Relaxed structures: Cd3Zn5S8

The amount of Cl in Cd3Zn5S8 was varied, by putting it in place of one S atom (site 4 of 8) in cells of 48 and 16 atoms. In each cell the atoms and the lattice relaxed.

Cd3Zn5S8 (P3m1), relaxed in LDA (VASP):
{"group": "P3m1", "cell": {"a": 3.852, "c": 25.655}, "sites": [["Cd", "1a", 0, 0, 0.1152], ["Cd", "1a", 0, 0, 0.3891], ["Cd", "1c", "2/3", "1/3", 0.2521], ["S", "1a", 0, 0, 0.2115], ["S", "1a", 0, 0, 0.486], ["S", "1a", 0, 0, 0.7218], ["S", "1a", 0, 0, 0.9577], ["S", "1c", "2/3", "1/3", 0.0749], ["S", "1c", "2/3", "1/3", 0.3484], ["S", "1c", "2/3", "1/3", 0.6039], ["S", "1c", "2/3", "1/3", 0.8397], ["Zn", "1a", 0, 0, 0.6321], ["Zn", "1a", 0, 0, 0.868], ["Zn", "1c", "2/3", "1/3", 0.5141], ["Zn", "1c", "2/3", "1/3", 0.75], ["Zn", "1c", "2/3", "1/3", 0.9856]]}

Cl substituting for S (site 4 of 8) in Cd3Zn5S8 (P3m1), 4.17% Cl, spin-polarized, relaxed in r2SCAN (VASP):
{"group": "P31m", "cell": {"a": 6.824, "c": 26.205}, "sites": [["Cd", "1a", 0, 0, 0.1144], ["Cd", "1a", 0, 0, 0.3818], ["Cd", "2b", "1/3", "2/3", 0.1126], ["Cd", "2b", "1/3", "2/3", 0.3873], ["Cd", "3c", 0, 0.664, 0.2493], ["Cl", "1a", 0, 0, 0.4911], ["S", "1a", 0, 0, 0.2108], ["S", "1a", 0, 0, 0.7226], ["S", "1a", 0, 0, 0.9569], ["S", "2b", "1/3", "2/3", 0.2089], ["S", "2b", "1/3", "2/3", 0.4865], ["S", "2b", "1/3", "2/3", 0.7234], ["S", "2b", "1/3", "2/3", 0.957], ["S", "3c", 0, 0.6617, 0.3468], ["S", "3c", 0, 0.6658, 0.6064], ["S", "3c", 0, 0.6668, 0.84], ["S", "3c", 0, 0.6682, 0.0734], ["Zn", "1a", 0, 0, 0.634], ["Zn", "1a", 0, 0, 0.8682], ["Zn", "2b", "1/3", "2/3", 0.635], ["Zn", "2b", "1/3", "2/3", 0.8683], ["Zn", "3c", 0, 0.637, 0.5185], ["Zn", "3c", 0, 0.667, 0.7514], ["Zn", "3c", 0, 0.6671, 0.9849]]}

Cl substituting for S (site 4 of 8) in Cd3Zn5S8 (P3m1), 4.17% Cl, spin-polarized, relaxed in PBEsol (GPAW):
{"group": "P31m", "cell": {"a": 6.778, "c": 25.934}, "sites": [["Cd", "1a", 0, 0, 0.115], ["Cd", "1a", 0, 0, 0.379], ["Cd", "2b", "1/3", "2/3", 0.1133], ["Cd", "2b", "1/3", "2/3", 0.3871], ["Cd", "3c", 0, 0.6641, 0.2493], ["Cl", "1a", 0, 0, 0.4874], ["S", "1a", 0, 0, 0.2115], ["S", "1a", 0, 0, 0.7226], ["S", "1a", 0, 0, 0.958], ["S", "2b", "1/3", "2/3", 0.2098], ["S", "2b", "1/3", "2/3", 0.4852], ["S", "2b", "1/3", "2/3", 0.7233], ["S", "2b", "1/3", "2/3", 0.9581], ["S", "3c", 0, 0.6603, 0.3468], ["S", "3c", 0, 0.6663, 0.6057], ["S", "3c", 0, 0.6668, 0.8406], ["S", "3c", 0, 0.6681, 0.0749], ["Zn", "1a", 0, 0, 0.6332], ["Zn", "1a", 0, 0, 0.8686], ["Zn", "2b", "1/3", "2/3", 0.6341], ["Zn", "2b", "1/3", "2/3", 0.8687], ["Zn", "3c", 0, 0.6396, 0.5176], ["Zn", "3c", 0, 0.6671, 0.9857], ["Zn", "3c", 0, 0.6671, 0.7513]]}

Cl substituting for S (site 4 of 8) in Cd3Zn5S8 (P3m1), 12.5% Cl, relaxed in r2SCAN (VASP):
16
Lattice="3.4174 1.9731 0 -3.4174 1.9731 0 0 0 26.7625" pbc="T T T"
S 1.139 1.973 1.926
Cd 0 0 2.948
S 0 0 5.478
Cd 1.139 1.973 6.504
S 1.139 1.973 9.052
Cd 0 0 10.061
Cl 0 0 12.691
Zn 1.139 1.973 14.072
S 1.139 1.973 16.471
Zn 0 0 17.212
S 0 0 19.545
Zn 1.139 1.973 20.268
S 1.139 1.973 22.602
Zn 0 0 23.325
S 0 0 25.656
Zn 1.139 1.973 26.362

Cl substituting for S (site 4 of 8) in Cd3Zn5S8 (P3m1), 12.5% Cl, relaxed in PBEsol (GPAW):
16
Lattice="3.3968 1.9611 0 -3.3968 1.9611 0 0 0 26.358" pbc="T T T"
S 1.132 1.961 1.939
Cd 0 0 2.939
S 0 0 5.439
Cd 1.132 1.961 6.441
S 1.132 1.961 8.96
Cd 0 0 9.944
Cl 0 0 12.607
Zn 1.132 1.961 13.791
S 1.132 1.961 16.147
Zn 0 0 16.878
S 0 0 19.197
Zn 1.132 1.961 19.91
S 1.132 1.961 22.234
Zn 0 0 22.951
S 0 0 25.275
Zn 1.132 1.961 25.981

Cl substituting for S (site 4 of 8) in Cd3Zn5S8 (P3m1), 12.5% Cl, relaxed in LDA (VASP):
16
Lattice="3.3659 1.9433 0 -3.3659 1.9433 0 0 0 26.0773" pbc="T T T"
S 1.122 1.943 1.9
Cd 0 0 2.911
S 0 0 5.387
Cd 1.122 1.943 6.401
S 1.122 1.943 8.898
Cd 0 0 9.899
Cl 0 0 12.587
Zn 1.122 1.943 13.625
S 1.122 1.943 15.941
Zn 0 0 16.665
S 0 0 18.959
Zn 1.122 1.943 19.672
S 1.122 1.943 21.971
Zn 0 0 22.685
S 0 0 24.985
Zn 1.122 1.943 25.688
